Relaxed structures: KNaPH

In KNaPH, one K atom in 18 was replaced by Rb or Ba. All runs used one cell of 72 atoms, in which the atoms and the lattice relaxed.

KNaPH (P3m1), relaxed in r2SCAN+rVV10:
{"group": "P3m1", "cell": {"a": 4.944, "c": 4.265}, "sites": [["H", "1b", "1/3", "2/3", 0.1691], ["K", "1a", 0, 0, 0.0034], ["Na", "1c", "2/3", "1/3", 0.5135], ["P", "1b", "1/3", "2/3", 0.5076]]}

Rb substituting for K in KNaPH (P3m1), 1 in 18, relaxed in r2SCAN:
{"group": "R3m", "cell": {"a": 14.912, "c": 25.989}, "sites": [["H", "9b", 0.106, 0.553, 0.5277], ["H", "9b", 0.1087, 0.5543, 0.6972], ["H", "9b", 0.1107, 0.5553, 0.863], ["H", "9b", 0.111, 0.2219, 0.5288], ["H", "9b", 0.111, 0.5555, 0.0291], ["H", "9b", 0.111, 0.5555, 0.3617], ["K", "3a", 0, 0, 0.168], ["K", "3a", 0, 0, 0.3337], ["K", "3a", 0, 0, 0.5005], ["K", "3a", 0, 0, 0.6666], ["K", "3a", 0, 0, 0.8325], ["K", "18c", 0.0001, 0.3334, 0.6668], ["K", "18c", 0.0009, 0.3339, 0.1668], ["Na", "9b", 0.2214, 0.1107, 0.4188], ["Na", "9b", 0.222, 0.4439, 0.753], ["Na", "9b", 0.222, 0.111, 0.2521], ["Na", "9b", 0.222, 0.4441, 0.5838], ["Na", "9b", 0.2222, 0.4443, 0.4183], ["Na", "9b", 0.2222, 0.4443, 0.2521], ["P", "9b", 0.1098, 0.5549, 0.7527], ["P", "9b", 0.1103, 0.5551, 0.5831], ["P", "9b", 0.111, 0.5555, 0.0846], ["P", "9b", 0.111, 0.2221, 0.5843], ["P", "9b", 0.1111, 0.2221, 0.7505], ["P", "9b", 0.1111, 0.2222, 0.2519], ["Rb", "3a", 0, 0, 0.0004]]}

Rb substituting for K in KNaPH (P3m1), 1 in 18, relaxed in PBEsol:
{"group": "R3m", "cell": {"a": 14.864, "c": 25.294}, "sites": [["H", "9b", 0.107, 0.5535, 0.5261], ["H", "9b", 0.1092, 0.5546, 0.6954], ["H", "9b", 0.1107, 0.5554, 0.8613], ["H", "9b", 0.1109, 0.5554, 0.36], ["H", "9b", 0.1109, 0.5555, 0.0274], ["H", "9b", 0.111, 0.2219, 0.5272], ["K", "3a", 0, 0, 0.1684], ["K", "3a", 0, 0, 0.3343], ["K", "3a", 0, 0, 0.501], ["K", "3a", 0, 0, 0.6673], ["K", "3a", 0, 0, 0.8331], ["K", "18c", 0.0002, 0.3335, 0.6673], ["K", "18c", 0.0008, 0.3339, 0.1674], ["Na", "9b", 0.2215, 0.1107, 0.4193], ["Na", "9b", 0.2219, 0.4439, 0.7536], ["Na", "9b", 0.222, 0.111, 0.2526], ["Na", "9b", 0.2221, 0.4441, 0.5844], ["Na", "9b", 0.2221, 0.4443, 0.4188], ["Na", "9b", 0.2222, 0.4444, 0.2527], ["P", "9b", 0.11, 0.555, 0.7531], ["P", "9b", 0.1104, 0.5552, 0.5837], ["P", "9b", 0.111, 0.2221, 0.7511], ["P", "9b", 0.111, 0.2221, 0.5849], ["P", "9b", 0.1111, 0.5555, 0.0852], ["P", "9b", 0.1111, 0.2222, 0.2524], ["Rb", "3a", 0, 0, 0.0011]]}

Rb substituting for K in KNaPH (P3m1), 1 in 18, relaxed in r2SCAN+rVV10:
{"group": "R3m", "cell": {"a": 14.847, "c": 25.652}, "sites": [["H", "9b", 0.106, 0.553, 0.527], ["H", "9b", 0.1087, 0.5543, 0.6963], ["H", "9b", 0.1108, 0.5554, 0.8622], ["H", "9b", 0.1109, 0.5555, 0.3609], ["H", "9b", 0.1109, 0.5555, 0.0283], ["H", "9b", 0.111, 0.2219, 0.5281], ["K", "3a", 0, 0, 0.1683], ["K", "3a", 0, 0, 0.3341], ["K", "3a", 0, 0, 0.5008], ["K", "3a", 0, 0, 0.6671], ["K", "3a", 0, 0, 0.8329], ["K", "18c", 0.0002, 0.3335, 0.6672], ["K", "18c", 0.0009, 0.3339, 0.1672], ["Na", "9b", 0.2214, 0.1107, 0.4191], ["Na", "9b", 0.222, 0.111, 0.2524], ["Na", "9b", 0.222, 0.444, 0.7534], ["Na", "9b", 0.2221, 0.4441, 0.5842], ["Na", "9b", 0.2221, 0.4443, 0.4187], ["Na", "9b", 0.2222, 0.4444, 0.2525], ["P", "9b", 0.1098, 0.5549, 0.7526], ["P", "9b", 0.1103, 0.5551, 0.5832], ["P", "9b", 0.111, 0.5555, 0.0846], ["P", "9b", 0.111, 0.2221, 0.5844], ["P", "9b", 0.1111, 0.2221, 0.7505], ["P", "9b", 0.1111, 0.2222, 0.2518], ["Rb", "3a", 0, 0, 0.0007]]}

Ba substituting for K in KNaPH (P3m1), 1 in 18, spin-polarized, relaxed in r2SCAN:
{"group": "R3m", "cell": {"a": 14.934, "c": 26.121}, "sites": [["Ba", "3a", 0, 0, 0.0015], ["H", "9b", 0.1045, 0.209, 0.8674], ["H", "9b", 0.1078, 0.5539, 0.6926], ["H", "9b", 0.1091, 0.2182, 0.5288], ["H", "9b", 0.1103, 0.5552, 0.3654], ["H", "9b", 0.111, 0.5555, 0.861], ["H", "9b", 0.1111, 0.5555, 0.0281], ["K", "3a", 0, 0, 0.1687], ["K", "3a", 0, 0, 0.3325], ["K", "3a", 0, 0, 0.498], ["K", "3a", 0, 0, 0.6667], ["K", "3a", 0, 0, 0.8318], ["K", "18c", 0.0001, 0.3316, 0.5001], ["K", "18c", 0.0004, 0.3304, 0.6664], ["Na", "9b", 0.2193, 0.4386, 0.754], ["Na", "9b", 0.2197, 0.4394, 0.5836], ["Na", "9b", 0.2207, 0.4413, 0.9188], ["Na", "9b", 0.2209, 0.4418, 0.0834], ["Na", "9b", 0.2216, 0.1108, 0.5843], ["Na", "9b", 0.222, 0.444, 0.4191], ["P", "9b", 0.1079, 0.2158, 0.0809], ["P", "9b", 0.1079, 0.2159, 0.9226], ["P", "9b", 0.1101, 0.2201, 0.754], ["P", "9b", 0.1104, 0.2208, 0.584], ["P", "9b", 0.111, 0.222, 0.4167], ["P", "9b", 0.111, 0.5555, 0.9162]]}

Ba substituting for K in KNaPH (P3m1), 1 in 18, spin-polarized, relaxed in PBEsol:
{"group": "R3m", "cell": {"a": 14.896, "c": 25.397}, "sites": [["Ba", "3a", 0, 0, 0.0027], ["H", "9b", 0.1051, 0.2102, 0.8657], ["H", "9b", 0.1095, 0.219, 0.5272], ["H", "9b", 0.1108, 0.5554, 0.0264], ["H", "9b", 0.1109, 0.5554, 0.3643], ["H", "9b", 0.1109, 0.2218, 0.0237], ["H", "9b", 0.1111, 0.5555, 0.8586], ["K", "3a", 0, 0, 0.1693], ["K", "3a", 0, 0, 0.333], ["K", "3a", 0, 0, 0.4983], ["K", "3a", 0, 0, 0.6673], ["K", "3a", 0, 0, 0.8328], ["K", "18c", 0.0002, 0.3316, 0.5006], ["K", "18c", 0.0007, 0.3307, 0.667], ["Na", "9b", 0.2193, 0.4385, 0.7549], ["Na", "9b", 0.2198, 0.4396, 0.5844], ["Na", "9b", 0.2206, 0.4412, 0.9195], ["Na", "9b", 0.2207, 0.4414, 0.0836], ["Na", "9b", 0.2216, 0.1108, 0.585], ["Na", "9b", 0.222, 0.444, 0.4197], ["P", "9b", 0.1073, 0.2147, 0.081], ["P", "9b", 0.1078, 0.2156, 0.9232], ["P", "9b", 0.11, 0.2201, 0.7552], ["P", "9b", 0.1104, 0.2208, 0.5846], ["P", "9b", 0.111, 0.2219, 0.4172], ["P", "9b", 0.111, 0.5555, 0.9161]]}

Ba substituting for K in KNaPH (P3m1), 1 in 18, spin-polarized, relaxed in r2SCAN+rVV10:
{"group": "R3m", "cell": {"a": 14.864, "c": 25.78}, "sites": [["Ba", "3a", 0, 0, 0.0014], ["H", "9b", 0.1053, 0.2105, 0.8657], ["H", "9b", 0.1082, 0.5541, 0.6924], ["H", "9b", 0.1091, 0.2182, 0.5281], ["H", "9b", 0.1102, 0.5551, 0.3642], ["H", "9b", 0.1109, 0.5554, 0.8606], ["H", "9b", 0.1111, 0.5555, 0.0275], ["K", "3a", 0, 0, 0.169], ["K", "3a", 0, 0, 0.333], ["K", "3a", 0, 0, 0.4988], ["K", "3a", 0, 0, 0.667], ["K", "3a", 0, 0, 0.8323], ["K", "18c", 0.0004, 0.3322, 0.5005], ["K", "18c", 0.0006, 0.3307, 0.6669], ["Na", "9b", 0.2194, 0.4387, 0.7544], ["Na", "9b", 0.2197, 0.4393, 0.5839], ["Na", "9b", 0.2207, 0.4414, 0.9192], ["Na", "9b", 0.221, 0.4419, 0.0842], ["Na", "9b", 0.2219, 0.1109, 0.5847], ["Na", "9b", 0.222, 0.444, 0.4192], ["P", "9b", 0.108, 0.216, 0.9217], ["P", "9b", 0.1081, 0.2161, 0.0815], ["P", "9b", 0.1101, 0.2201, 0.7536], ["P", "9b", 0.1103, 0.2206, 0.584], ["P", "9b", 0.111, 0.222, 0.4168], ["P", "9b", 0.1111, 0.2222, 0.2499]]}
